Relaxed structures: Pt2In3

The amount of Hf in Pt2In3 was varied, by putting it in place of one In atom (11-fold site) in cells of 30, 15 and 10 atoms. In each cell the atoms and the lattice relaxed.

Hf substituting for In (11-fold site) in Pt2In3 (P-3m1), 5.56% Hf, relaxed in r2SCAN (our DFT code):
{"group": "P31m", "cell": {"a": 7.917, "c": 11.165}, "sites": [["Hf", "1a", 0, 0, 0.6699], ["In", "1a", 0, 0, 0.1708], ["In", "2b", "1/3", "2/3", 0.1749], ["In", "2b", "1/3", "2/3", 0.6743], ["In", "3c", 0, 0.3317, 0.9998], ["In", "3c", 0, 0.3366, 0.4989], ["In", "3c", 0, 0.6646, 0.828], ["In", "3c", 0, 0.6676, 0.3262], ["Pt", "1a", 0, 0, 0.4156], ["Pt", "1a", 0, 0, 0.9076], ["Pt", "2b", "1/3", "2/3", 0.4204], ["Pt", "2b", "1/3", "2/3", 0.9182], ["Pt", "3c", 0, 0.6651, 0.0828], ["Pt", "3c", 0, 0.6814, 0.5845]]}

Hf substituting for In (11-fold site) in Pt2In3 (P-3m1), 5.56% Hf, relaxed in PBEsol (our DFT code):
{"group": "P31m", "cell": {"a": 7.877, "c": 11.096}, "sites": [["Hf", "1a", 0, 0, 0.3299], ["In", "1a", 0, 0, 0.8288], ["In", "2b", "1/3", "2/3", 0.3247], ["In", "2b", "1/3", "2/3", 0.8242], ["In", "3c", 0, 0.3324, 0.6745], ["In", "3c", 0, 0.3348, 0.173], ["In", "3c", 0, 0.6633, 0.5006], ["In", "3c", 0, 0.6683, 0.0004], ["Pt", "1a", 0, 0, 0.0909], ["Pt", "1a", 0, 0, 0.5831], ["Pt", "2b", "1/3", "2/3", 0.0801], ["Pt", "2b", "1/3", "2/3", 0.578], ["Pt", "3c", 0, 0.3192, 0.4171], ["Pt", "3c", 0, 0.335, 0.9187]]}

Hf substituting for In (11-fold site) in Pt2In3 (P-3m1), 5.56% Hf, relaxed in HSE06 (our DFT code):
{"group": "P31m", "cell": {"a": 7.92, "c": 11.123}, "sites": [["Hf", "1a", 0, 0, 0.6704], ["In", "1a", 0, 0, 0.1715], ["In", "2b", "1/3", "2/3", 0.1759], ["In", "2b", "1/3", "2/3", 0.6756], ["In", "3c", 0, 0.3321, 0.9993], ["In", "3c", 0, 0.3367, 0.4988], ["In", "3c", 0, 0.6652, 0.827], ["In", "3c", 0, 0.6677, 0.3253], ["Pt", "1a", 0, 0, 0.4173], ["Pt", "1a", 0, 0, 0.9104], ["Pt", "2b", "1/3", "2/3", 0.4229], ["Pt", "2b", "1/3", "2/3", 0.9205], ["Pt", "3c", 0, 0.6656, 0.0807], ["Pt", "3c", 0, 0.6811, 0.5823]]}

Hf substituting for In (11-fold site) in Pt2In3 (P-3m1), 11.1% Hf, relaxed in r2SCAN (our DFT code):
15
Lattice="2.2866 -3.9604 5.5927 2.2866 3.9604 5.5927 -4.5731 0 5.5927" pbc="T T T"
In -0.032 0.013 5.607
In 2.291 3.926 5.607
Pt 2.287 -1.32 6.524
Pt 0 2.64 6.507
Pt -2.287 -1.32 6.61
In 0.02 -2.645 7.511
In -2.292 1.34 7.511
In 2.272 1.305 7.511
In 0 2.64 9.249
Hf -2.287 -1.32 9.271
In 2.287 -1.32 9.262
Pt -0.11 -2.585 10.223
Pt -2.28 1.197 10.223
Pt 2.39 1.388 10.223
In 0.027 0.021 11.2

Hf substituting for In (11-fold site) in Pt2In3 (P-3m1), 11.1% Hf, relaxed in PBEsol (our DFT code):
15
Lattice="2.275 -3.9404 5.5586 2.275 3.9404 5.5586 -4.55 0 5.5586" pbc="T T T"
In -0.034 0.013 5.569
Pt 2.275 -1.313 6.466
Pt 0 2.627 6.452
Pt -2.275 -1.313 6.553
In 0.017 -2.631 7.475
In -2.281 1.33 7.475
In 2.263 1.3 7.475
Hf -2.275 -1.313 9.211
In 2.275 -1.313 9.196
In 0 2.627 9.185
Pt -0.105 -2.571 10.178
Pt -2.271 1.195 10.178
Pt 2.376 1.376 10.178
In 0.028 0.023 11.128
In -2.269 3.905 11.128

Hf substituting for In (11-fold site) in Pt2In3 (P-3m1), 11.1% Hf, relaxed in HSE06 (our DFT code):
15
Lattice="2.288 -3.9629 5.5726 2.288 3.9629 5.5726 -4.576 0 5.5726" pbc="T T T"
In -0.031 0.013 5.593
In 2.292 3.929 5.593
Pt 2.288 -1.321 6.479
Pt 0 2.642 6.457
Pt -2.288 -1.321 6.553
In 0.017 -2.646 7.494
In -2.293 1.338 7.494
In 2.276 1.308 7.494
Hf -2.288 -1.321 9.23
In 2.288 -1.321 9.216
In 0 2.642 9.201
Pt -0.111 -2.587 10.209
Pt -2.28 1.197 10.209
Pt 2.391 1.389 10.209
In 0.027 0.02 11.166

Hf substituting for In (11-fold site) in Pt2In3 (P-3m1), 16.7% Hf, relaxed in r2SCAN (our DFT code):
10
Lattice="2.2783 -3.9462 0 2.2783 3.9462 0 0 0 11.2306" pbc="T T T"
In 0 0 0.008
Pt 2.278 -1.315 1.052
In 2.278 1.315 1.899
Hf 2.278 -1.315 3.724
Pt 2.278 1.315 4.617
In 0 0 5.581
Pt 2.278 -1.315 6.547
In 2.278 1.315 7.552
In 2.278 -1.315 9.293
Pt 2.278 1.315 10.265

Hf substituting for In (11-fold site) in Pt2In3 (P-3m1), 16.7% Hf, relaxed in PBEsol (our DFT code):
10
Lattice="2.2666 -3.9259 0 2.2666 3.9259 0 0 0 11.1604" pbc="T T T"
In 0 0 0.013
Pt 2.267 -1.309 1.024
In 2.267 1.309 1.899
Hf 2.267 -1.309 3.692
Pt 2.267 1.309 4.603
In 0 0 5.54
Pt 2.267 -1.309 6.491
In 2.267 1.309 7.511
In 2.267 -1.309 9.23
Pt 2.267 1.309 10.218

Hf substituting for In (11-fold site) in Pt2In3 (P-3m1), 16.7% Hf, relaxed in LDA (VASP):
10
Lattice="2.2498 -3.8968 0 2.2498 3.8968 0 0 0 11.09" pbc="T T T"
In 0 0 0.015
Pt 2.25 -1.299 1.022
In 2.25 1.299 1.889
Hf 2.25 -1.299 3.669
Pt 2.25 1.299 4.57
In 0 0 5.5
Pt 2.25 -1.299 6.452
In 2.25 1.299 7.462
In 2.25 -1.299 9.172
Pt 2.25 1.299 10.152

Hf substituting for In (11-fold site) in Pt2In3 (P-3m1), 16.7% Hf, relaxed in r2SCAN+rVV10 (VASP):
10
Lattice="2.272 -3.9352 0 2.272 3.9352 0 0 0 11.1978" pbc="T T T"
In 0 0 0.011
Pt 2.272 -1.312 1.047
In 2.272 1.312 1.899
Hf 2.272 -1.312 3.709
Pt 2.272 1.312 4.606
In 0 0 5.562
Pt 2.272 -1.312 6.52
In 2.272 1.312 7.532
In 2.272 -1.312 9.263
Pt 2.272 1.312 10.242

Hf substituting for In (11-fold site) in Pt2In3 (P-3m1), 16.7% Hf, relaxed in HSE06 (our DFT code):
10
Lattice="2.2799 -3.9489 0 2.2799 3.9489 0 0 0 11.1851" pbc="T T T"
In 0 0 0.022
Pt 2.28 -1.316 1.011
In 2.28 1.316 1.899
Hf 2.28 -1.316 3.697
Pt 2.28 1.316 4.618
In 0 0 5.559
Pt 2.28 -1.316 6.501
In 2.28 1.316 7.53
In 2.28 -1.316 9.249
Pt 2.28 1.316 10.248
